Relaxed structures: Y3Se2SF3

In Y3Se2SF3, every Y atom was replaced by Sc, In, La or Lu. Each began in the structure of Y3Se2SF3, and the atoms and the lattice relaxed within its symmetry.

Y3Se2SF3 (R32), relaxed in optPBE-vdW (VASP):
{"group": "R32", "cell": {"a": 6.903, "c": 11.886}, "sites": [["F", "9d", 0, 0.3321, 0], ["S", "3b", 0, 0, 0.5], ["Se", "6c", 0, 0, 0.1667], ["Y", "9d", 0, 0.6623, 0]]}

Y3Se2SF3 (R32), relaxed in r2SCAN+SOC (our DFT code):
{"group": "R32", "cell": {"a": 6.844, "c": 11.855}, "sites": [["F", "9d", 0, 0.3323, 0], ["S", "3b", 0, 0, 0.5], ["Se", "6c", 0, 0, 0.1667], ["Y", "9d", 0, 0.6626, 0]]}

Sc3Se2SF3 (R32), relaxed in PBEsol (our DFT code):
{"group": "R32", "cell": {"a": 6.444, "c": 11.169}, "sites": [["F", "9d", 0, 0.3323, 0], ["S", "3b", 0, 0, 0.5], ["Sc", "9d", 0, 0.6612, 0], ["Se", "6c", 0, 0, 0.1667]]}

Sc3Se2SF3 (R32), relaxed in optPBE-vdW (VASP):
{"group": "R32", "cell": {"a": 6.556, "c": 11.374}, "sites": [["F", "9e", 0, 0.3319, 0.5], ["S", "3a", 0, 0, 0], ["Sc", "9e", 0, 0.6608, 0.5], ["Se", "6c", 0, 0, 0.333]]}

Sc3Se2SF3 (R32), relaxed in r2SCAN+SOC (our DFT code):
{"group": "R32", "cell": {"a": 6.486, "c": 11.326}, "sites": [["F", "9e", 0, 0.3324, 0.5], ["S", "3a", 0, 0, 0], ["Sc", "9e", 0, 0.6613, 0.5], ["Se", "6c", 0, 0, 0.333]]}

In3Se2SF3 (R32), unstable to distortion according to a learned potential, relaxed in PBEsol (our DFT code):
{"group": "R32", "cell": {"a": 6.645, "c": 12.762}, "sites": [["F", "9e", 0, 0.2367, 0.5], ["In", "9e", 0, 0.6179, 0.5], ["S", "3a", 0, 0, 0], ["Se", "6c", 0, 0, 0.2906]]}

In3Se2SF3 (R32), unstable to distortion according to a learned potential, relaxed in optPBE-vdW (VASP):
{"group": "R32", "cell": {"a": 6.782, "c": 13.053}, "sites": [["F", "9d", 0, 0.2359, 0], ["In", "9d", 0, 0.6198, 0], ["S", "3b", 0, 0, 0.5], ["Se", "6c", 0, 0, 0.2111]]}

In3Se2SF3 (R32), unstable to distortion according to a learned potential, relaxed in r2SCAN+SOC (our DFT code):
{"group": "R32", "cell": {"a": 6.67, "c": 12.935}, "sites": [["F", "9d", 0, 0.2337, 0], ["In", "9d", 0, 0.6242, 0], ["S", "3b", 0, 0, 0.5], ["Se", "6c", 0, 0, 0.213]]}

La3Se2SF3 (R32), relaxed in PBEsol (our DFT code):
{"group": "R32", "cell": {"a": 7.165, "c": 12.265}, "sites": [["F", "9e", 0, 0.3318, 0.5], ["La", "9e", 0, 0.6628, 0.5], ["S", "3a", 0, 0, 0], ["Se", "6c", 0, 0, 0.3335]]}

La3Se2SF3 (R32), relaxed in optPBE-vdW (VASP):
{"group": "R32", "cell": {"a": 7.288, "c": 12.475}, "sites": [["F", "9e", 0, 0.3318, 0.5], ["La", "9e", 0, 0.6627, 0.5], ["S", "3a", 0, 0, 0], ["Se", "6c", 0, 0, 0.3334]]}

La3Se2SF3 (R32), relaxed in r2SCAN+SOC (our DFT code):
{"group": "R32", "cell": {"a": 7.239, "c": 12.445}, "sites": [["F", "9e", 0, 0.332, 0.5], ["La", "9e", 0, 0.663, 0.5], ["S", "3a", 0, 0, 0], ["Se", "6c", 0, 0, 0.3334]]}

Lu3Se2SF3 (R32), relaxed in PBEsol (our DFT code):
{"group": "R32", "cell": {"a": 6.696, "c": 11.461}, "sites": [["F", "9d", 0, 0.332, 0], ["Lu", "9d", 0, 0.6621, 0], ["S", "3b", 0, 0, 0.5], ["Se", "6c", 0, 0, 0.1666]]}

Lu3Se2SF3 (R32), relaxed in optPBE-vdW (VASP):
{"group": "R32", "cell": {"a": 6.814, "c": 11.668}, "sites": [["F", "9e", 0, 0.3319, 0.5], ["Lu", "9e", 0, 0.662, 0.5], ["S", "3a", 0, 0, 0], ["Se", "6c", 0, 0, 0.3331]]}

Lu3Se2SF3 (R32), relaxed in r2SCAN+SOC (our DFT code):
{"group": "R32", "cell": {"a": 6.727, "c": 11.607}, "sites": [["F", "9d", 0, 0.3323, 0], ["Lu", "9d", 0, 0.6624, 0], ["S", "3b", 0, 0, 0.5], ["Se", "6c", 0, 0, 0.1668]]}

La3Se2SF3 (R32), held on the lattice of Y3Se2SF3, relaxed in r2SCAN (our DFT code):
{"group": "R32", "cell": {"a": 6.844, "c": 11.855}, "sites": [["F", "9e", 0, 0.3312, 0.5], ["La", "9e", 0, 0.663, 0.5], ["S", "3a", 0, 0, 0], ["Se", "6c", 0, 0, 0.3339]]}

La3Se2SF3 (R32), held on the lattice of Y3Se2SF3, relaxed in PBEsol (our DFT code):
{"group": "R32", "cell": {"a": 6.791, "c": 11.694}, "sites": [["F", "9e", 0, 0.331, 0.5], ["La", "9e", 0, 0.6627, 0.5], ["S", "3a", 0, 0, 0], ["Se", "6c", 0, 0, 0.334]]}

La3Se2SF3 (R32), held on the lattice of Y3Se2SF3, relaxed in optPBE-vdW (VASP):
{"group": "R32", "cell": {"a": 6.903, "c": 11.886}, "sites": [["F", "9d", 0, 0.331, 0], ["La", "9d", 0, 0.6627, 0], ["S", "3b", 0, 0, 0.5], ["Se", "6c", 0, 0, 0.1661]]}

La3Se2SF3 (R32), held on the lattice of Y3Se2SF3, relaxed in r2SCAN+SOC (our DFT code):
{"group": "R32", "cell": {"a": 6.844, "c": 11.854}, "sites": [["F", "9d", 0, 0.3312, 0], ["La", "9d", 0, 0.663, 0], ["S", "3b", 0, 0, 0.5], ["Se", "6c", 0, 0, 0.1661]]}
